Relaxed structures: Cu2HgSnS4

In Cu2HgSnS4, one Cu atom in 10 was replaced by Pd or Pt. All runs used one cell of 40 atoms, in which the atoms and the lattice relaxed.

Cu2HgSnS4 (I-42m), relaxed in optB88-vdW (CP2K):
{"group": "I-42m", "cell": {"a": 5.687, "c": 11.089}, "sites": [["Cu", "4d", 0, 0.5, 0.25], ["Hg", "2a", 0, 0, 0], ["S", "8i", 0.2401, 0.2401, 0.3578], ["Sn", "2b", 0, 0, 0.5]]}

Pd substituting for Cu in Cu2HgSnS4 (I-42m), 1 in 10, relaxed in r2SCAN (our DFT code):
{"group": "I-4", "cell": {"a": 12.515, "c": 10.969}, "sites": [["Cu", "2c", 0, 0.5, 0.25], ["Cu", "8g", 0.0989, 0.1986, 0.7506], ["Cu", "8g", 0.1016, 0.1993, 0.2488], ["Hg", "2b", 0, 0, 0.5], ["Hg", "8g", 0.1004, 0.6988, 0.0039], ["Pd", "2d", 0, 0.5, 0.75], ["S", "8g", 0.0469, 0.3424, 0.6374], ["S", "8g", 0.0483, 0.8549, 0.8613], ["S", "8g", 0.0505, 0.8455, 0.3562], ["S", "8g", 0.0574, 0.3524, 0.1412], ["S", "8g", 0.2423, 0.7466, 0.6421], ["Sn", "2a", 0, 0, 0], ["Sn", "8g", 0.0985, 0.7022, 0.4987]]}

Pd substituting for Cu in Cu2HgSnS4 (I-42m), 1 in 10, relaxed in PBEsol (our DFT code):
{"group": "I-4", "cell": {"a": 12.391, "c": 10.921}, "sites": [["Cu", "2c", 0, 0.5, 0.25], ["Cu", "8g", 0.0988, 0.1986, 0.7506], ["Cu", "8g", 0.1015, 0.1995, 0.2485], ["Hg", "2b", 0, 0, 0.5], ["Hg", "8g", 0.1011, 0.6992, 0.004], ["Pd", "2d", 0, 0.5, 0.75], ["S", "8g", 0.0483, 0.3438, 0.6396], ["S", "8g", 0.0489, 0.8534, 0.8595], ["S", "8g", 0.0499, 0.847, 0.3544], ["S", "8g", 0.0557, 0.3519, 0.1427], ["S", "8g", 0.2435, 0.7469, 0.6441], ["Sn", "2a", 0, 0, 0], ["Sn", "8g", 0.0981, 0.7021, 0.4988]]}

Pd substituting for Cu in Cu2HgSnS4 (I-42m), 1 in 10, relaxed in SG4 (VASP):
{"group": "I-4", "cell": {"a": 12.402, "c": 10.882}, "sites": [["Cu", "2c", 0, 0.5, 0.25], ["Cu", "8g", 0.0987, 0.1985, 0.7506], ["Cu", "8g", 0.1016, 0.1995, 0.2485], ["Hg", "2b", 0, 0, 0.5], ["Hg", "8g", 0.1011, 0.6991, 0.0043], ["Pd", "2d", 0, 0.5, 0.75], ["S", "8g", 0.0479, 0.3437, 0.6396], ["S", "8g", 0.0488, 0.8538, 0.8599], ["S", "8g", 0.05, 0.8465, 0.3546], ["S", "8g", 0.0563, 0.3521, 0.1426], ["S", "8g", 0.2429, 0.7467, 0.644], ["Sn", "2a", 0, 0, 0], ["Sn", "8g", 0.098, 0.7021, 0.4989]]}

Pd substituting for Cu in Cu2HgSnS4 (I-42m), 1 in 10, relaxed in HSE06 (our DFT code):
{"group": "I-4", "cell": {"a": 12.638, "c": 10.84}, "sites": [["Cu", "2c", 0, 0.5, 0.25], ["Cu", "8g", 0.1015, 0.1909, 0.7524], ["Cu", "8g", 0.1023, 0.2035, 0.2472], ["Hg", "2b", 0, 0, 0.5], ["Hg", "8g", 0.0993, 0.6962, 0.9955], ["Pd", "2d", 0, 0.5, 0.75], ["S", "8g", 0.0458, 0.3383, 0.6436], ["S", "8g", 0.0476, 0.8417, 0.3628], ["S", "8g", 0.0492, 0.8575, 0.863], ["S", "8g", 0.0572, 0.3545, 0.1333], ["S", "8g", 0.2461, 0.7479, 0.6368], ["Sn", "2a", 0, 0, 0], ["Sn", "8g", 0.0989, 0.7017, 0.504]]}

Pd substituting for Cu in Cu2HgSnS4 (I-42m), 1 in 10, relaxed in optB88-vdW (CP2K):
{"group": "I-4", "cell": {"a": 12.728, "c": 11.146}, "sites": [["Cu", "2c", 0, 0.5, 0.25], ["Cu", "8g", 0.0994, 0.1998, 0.7524], ["Cu", "8g", 0.1006, 0.1991, 0.247], ["Hg", "2b", 0, 0, 0.5], ["Hg", "8g", 0.1009, 0.6988, 0.0042], ["Pd", "2d", 0, 0.5, 0.75], ["S", "8g", 0.0468, 0.3437, 0.6391], ["S", "8g", 0.0482, 0.8545, 0.8608], ["S", "8g", 0.0511, 0.8462, 0.3545], ["S", "8g", 0.0572, 0.3526, 0.142], ["S", "8g", 0.2417, 0.7477, 0.6432], ["Sn", "2a", 0, 0, 0], ["Sn", "8g", 0.098, 0.7026, 0.4985]]}

Pt substituting for Cu in Cu2HgSnS4 (I-42m), 1 in 10, relaxed in r2SCAN (our DFT code) (doubtful: the cells may differ in a second way, such as a distortion that only some of them made, so their differences needn't come from the stated change):
40
Lattice="8.4735 -2.8423 5.5901 -8.369 2.7039 5.3596 -2.7526 -8.3814 5.5543" pbc="T T T"
S -0.9 -1.89 1.594
Cu 0.306 -3.059 3.091
S -4.241 -1.329 3.867
S 1.458 -1.339 4.022
S -1.298 -4.309 4.094
Sn -5.62 -0.039 5.416
Hg -2.881 -2.724 5.452
Sn 0.043 -5.652 5.623
Hg 2.746 -2.894 5.553
S -4.196 1.263 6.926
S -4.154 -4.362 6.997
S -6.805 -1.555 6.959
S -1.282 -1.43 7.014
S -1.281 -6.975 7.156
S 1.382 -4.306 7.168
Pt 5.957 -3.13 7.431
Cu -5.507 -2.977 8.2
Cu -2.786 -0.101 8.157
Cu 0.107 -8.388 8.325
Cu -2.738 -5.608 8.344
Cu 0.014 -2.833 8.338
Cu 2.851 -5.648 8.383
S -4.145 -1.537 9.324
S -4.062 -7.162 9.397
S -6.979 -4.258 9.412
S 4.203 -9.7 9.481
S -1.542 -4.051 9.514
S 1.473 -1.496 9.514
S 1.474 -7.033 9.575
Hg -5.435 -5.661 10.941
Sn -2.744 -8.406 11.037
Hg -0.108 -5.445 10.996
Sn 2.841 -8.405 11.051
Hg 5.464 -11.055 11.235
Sn -2.815 -2.543 11.165
S -4.032 -4.226 12.522
S 1.573 -9.843 12.591
S -1.299 -7.149 12.568
Cu -2.652 -5.67 13.709
Cu 0.089 -8.522 13.845

Pt substituting for Cu in Cu2HgSnS4 (I-42m), 1 in 10, relaxed in PBEsol (our DFT code) (doubtful: the cells may differ in a second way, such as a distortion that only some of them made, so their differences needn't come from the stated change):
40
Lattice="8.3861 -2.8191 5.546 -8.278 2.6963 5.3175 -2.7139 -8.3063 5.4983" pbc="T T T"
S -0.89 -1.85 1.607
Cu 0.337 -3.038 3.042
S -4.113 -1.302 3.744
S -1.282 -4.254 4.015
S 1.462 -1.323 3.962
Sn -5.524 -0.023 5.337
Hg -2.829 -2.703 5.392
Hg 2.709 -2.865 5.499
Sn 0.056 -5.593 5.568
S -6.716 -1.541 6.888
S -4.127 1.279 6.886
S -4.08 -4.29 6.951
S -1.278 -1.425 6.975
S -1.282 -6.911 7.106
S 1.383 -4.247 7.135
Pt 5.841 -3.114 7.518
Cu -5.44 -2.934 8.132
Cu -2.747 -0.08 8.086
Cu 0.118 -8.297 8.23
Cu 2.847 -5.582 8.301
Cu -2.708 -5.543 8.273
Cu 0.018 -2.797 8.275
S -4.099 -1.492 9.24
S -4.046 -7.097 9.253
S -6.888 -4.217 9.303
S 4.18 -9.645 9.41
S -1.514 -4.014 9.434
S 1.434 -1.449 9.433
S 1.466 -6.945 9.463
Hg -5.369 -5.602 10.825
Sn -2.715 -8.32 10.929
Hg -0.087 -5.41 10.899
Sn 2.818 -8.32 10.967
Sn -2.796 -2.519 11.091
Hg 5.397 -10.971 11.167
S -3.996 -4.22 12.439
S 1.533 -9.76 12.508
S -1.268 -7.066 12.474
Cu -2.616 -5.626 13.611
Cu 0.092 -8.434 13.714

Pt substituting for Cu in Cu2HgSnS4 (I-42m), 1 in 10, relaxed in SG4 (VASP) (doubtful: the cells may differ in a second way, such as a distortion that only some of them made, so their differences needn't come from the stated change):
40
Lattice="8.3889 -2.823 5.533 -8.2741 2.691 5.2904 -2.7123 -8.3144 5.4832" pbc="T T T"
S -0.885 -1.877 1.61
Cu 0.362 -3.053 3.058
S -4.111 -1.288 3.721
S -1.276 -4.259 4.013
S 1.471 -1.313 3.95
Sn -5.527 -0.021 5.31
Hg -2.849 -2.701 5.372
Hg 2.7 -2.874 5.484
Sn 0.054 -5.599 5.555
S -6.703 -1.55 6.85
S -4.119 1.267 6.848
S -4.079 -4.314 6.919
S -1.266 -1.435 6.942
S -1.273 -6.921 7.085
S 1.385 -4.266 7.118
Pt 5.859 -3.123 7.491
Cu -5.434 -2.95 8.1
Cu -2.74 -0.093 8.051
Cu 0.138 -8.301 8.203
Cu -2.707 -5.561 8.252
Cu 2.86 -5.594 8.285
Cu 0.023 -2.807 8.252
S -4.046 -7.123 9.218
S -4.092 -1.505 9.203
S -6.893 -4.226 9.265
S 4.18 -9.646 9.374
S 1.473 -6.95 9.448
S -1.528 -4.01 9.398
S 1.432 -1.453 9.412
Hg -5.361 -5.603 10.78
Sn -2.713 -8.333 10.891
Sn 2.818 -8.337 10.93
Hg -0.101 -5.399 10.864
Sn -2.793 -2.517 11.054
Hg 5.378 -10.974 11.151
S -1.261 -7.087 12.425
S -3.979 -4.227 12.39
S 1.551 -9.779 12.47
Cu -2.598 -5.635 13.559
Cu 0.093 -8.458 13.669

Pt substituting for Cu in Cu2HgSnS4 (I-42m), 1 in 10, relaxed in HSE06 (our DFT code) (doubtful: the cells may differ in a second way, such as a distortion that only some of them made, so their differences needn't come from the stated change):
40
Lattice="8.515 -2.8087 5.5311 -8.4342 2.7999 5.4048 -2.7836 -8.417 5.4538" pbc="T T T"
Cu 0.196 -2.961 2.882
S -4.215 -1.299 3.815
S -1.304 -4.295 4.009
S 1.397 -1.312 4
Hg 2.788 -2.867 5.444
Hg -2.807 -2.733 5.427
Sn -5.58 0.025 5.397
Hg -2.823 -8.305 5.506
Sn 0.051 -5.618 5.522
S -4.221 -4.289 6.915
S -6.865 -1.408 6.894
S -4.25 1.356 6.93
S -1.302 -6.937 7.022
S 1.373 -4.27 7.036
S -1.299 -1.335 6.961
S 7.33 -4.495 7.06
Pt 5.571 -3.15 7.537
Cu 0.083 -8.386 8.225
Cu -5.571 -2.87 8.163
Cu -2.787 0.011 8.165
Cu -2.77 -5.568 8.256
Cu 2.858 -5.604 8.3
Cu 0.025 -2.778 8.254
S -4.075 -7.076 9.43
S -7.041 -4.165 9.43
S -4.14 -1.471 9.368
S 4.214 -9.761 9.486
S 1.509 -7.047 9.505
S -1.495 -4.057 9.481
S 1.503 -1.451 9.498
Sn -2.74 -8.366 10.946
Hg -5.494 -5.619 10.899
Hg -0.028 -5.49 10.935
Sn 2.866 -8.405 10.985
Sn -2.837 -2.665 11.038
S 1.429 -9.752 12.448
S -1.367 -7.067 12.468
S -4.109 -4.15 12.471
Cu -2.728 -5.604 13.678
Cu 0.061 -8.391 13.762

Pt substituting for Cu in Cu2HgSnS4 (I-42m), 1 in 10, relaxed in optB88-vdW (CP2K) (doubtful: the cells may differ in a second way, such as a distortion that only some of them made, so their differences needn't come from the stated change):
40
Lattice="8.6135 -2.8935 5.6605 -8.4971 2.7734 5.4221 -2.7838 -8.5314 5.6031" pbc="T T T"
S -0.941 -1.905 1.645
Cu 0.357 -3.112 3.097
S -4.226 -1.313 3.807
S 1.49 -1.341 4.046
S -1.294 -4.376 4.1
Sn -5.66 -0.009 5.442
Hg -2.892 -2.768 5.486
Hg 2.795 -2.912 5.616
Sn 0.053 -5.743 5.683
S -6.888 -1.563 7.004
S -4.247 1.312 7.025
S -4.205 -4.407 7.075
S -1.3 -1.446 7.11
S -1.308 -7.08 7.242
S 1.419 -4.379 7.26
Pt 6.001 -3.215 7.661
Cu -5.596 -3.009 8.289
Cu -2.821 -0.082 8.264
Cu 0.133 -8.503 8.395
Cu -2.796 -5.695 8.446
Cu 0.026 -2.881 8.431
Cu 2.944 -5.736 8.463
S -4.149 -7.31 9.448
S -4.213 -1.538 9.431
S -7.087 -4.315 9.497
S 4.285 -9.889 9.604
S -1.565 -4.111 9.61
S 1.48 -1.502 9.629
S 1.527 -7.136 9.665
Hg -5.51 -5.752 11.035
Sn -2.781 -8.55 11.144
Hg -0.097 -5.546 11.109
Sn 2.899 -8.542 11.188
Sn -2.875 -2.602 11.299
Hg 5.564 -11.269 11.382
S -1.302 -7.273 12.708
S -4.08 -4.327 12.681
S 1.614 -10.026 12.77
Cu -2.659 -5.777 13.881
Cu 0.097 -8.659 14.005
